Relaxed structures: CsCl

Biaxial strain was applied to CsCl in the (001) plane. Positive strain is tensile. The atoms and the rest of the lattice relaxed, so that the only stress is the imposed one.

CsCl (Fm-3m), relaxed in PBEsol+SOC (Quantum ESPRESSO):
{"group": "Fm-3m", "cell": {"a": 6.886}, "sites": [["Cl", "4b", 0, 0, 0.5], ["Cs", "4a", 0, 0, 0]]}

CsCl (Fm-3m), -2% biaxial strain in the (001) plane, relaxed in PBEsol (VASP):
{"group": "I4/mmm", "cell": {"a": 4.782, "c": 6.942}, "sites": [["Cl", "2b", 0, 0, 0.5], ["Cs", "2a", 0, 0, 0]]}

CsCl (Fm-3m), -2% biaxial strain in the (001) plane, relaxed in PBEsol+SOC (Quantum ESPRESSO):
{"group": "I4/mmm", "cell": {"a": 4.772, "c": 6.929}, "sites": [["Cl", "2b", 0, 0, 0.5], ["Cs", "2a", 0, 0, 0]]}

CsCl (Fm-3m), -1% biaxial strain in the (001) plane, relaxed in PBEsol (VASP):
{"group": "I4/mmm", "cell": {"a": 4.83, "c": 6.921}, "sites": [["Cl", "2b", 0, 0, 0.5], ["Cs", "2a", 0, 0, 0]]}

CsCl (Fm-3m), -1% biaxial strain in the (001) plane, relaxed in PBEsol+SOC (Quantum ESPRESSO):
{"group": "I4/mmm", "cell": {"a": 4.82, "c": 6.907}, "sites": [["Cl", "2b", 0, 0, 0.5], ["Cs", "2a", 0, 0, 0]]}

CsCl (Fm-3m), +1% biaxial strain in the (001) plane, relaxed in PBEsol (VASP):
{"group": "I4/mmm", "cell": {"a": 4.928, "c": 6.88}, "sites": [["Cl", "2b", 0, 0, 0.5], ["Cs", "2a", 0, 0, 0]]}

CsCl (Fm-3m), +1% biaxial strain in the (001) plane, relaxed in PBEsol+SOC (Quantum ESPRESSO):
{"group": "I4/mmm", "cell": {"a": 4.918, "c": 6.866}, "sites": [["Cl", "2b", 0, 0, 0.5], ["Cs", "2a", 0, 0, 0]]}

CsCl (Fm-3m), +2% biaxial strain in the (001) plane, relaxed in PBEsol (VASP):
{"group": "I4/mmm", "cell": {"a": 4.977, "c": 6.861}, "sites": [["Cl", "2b", 0, 0, 0.5], ["Cs", "2a", 0, 0, 0]]}

CsCl (Fm-3m), +2% biaxial strain in the (001) plane, relaxed in PBEsol+SOC (Quantum ESPRESSO):
{"group": "I4/mmm", "cell": {"a": 4.966, "c": 6.846}, "sites": [["Cl", "2b", 0, 0, 0.5], ["Cs", "2a", 0, 0, 0]]}

CsCl (Fm-3m), +2% biaxial strain in the (001) plane, other dimensions held, relaxed in PBEsol (VASP):
{"group": "I4/mmm", "cell": {"a": 4.977, "c": 6.9}, "sites": [["Cl", "2b", 0, 0, 0.5], ["Cs", "2a", 0, 0, 0]]}

CsCl (Fm-3m), +2% biaxial strain in the (001) plane, other dimensions held, relaxed in PBEsol+SOC (Quantum ESPRESSO):
{"group": "I4/mmm", "cell": {"a": 4.966, "c": 6.886}, "sites": [["Cl", "2b", 0, 0, 0.5], ["Cs", "2a", 0, 0, 0]]}
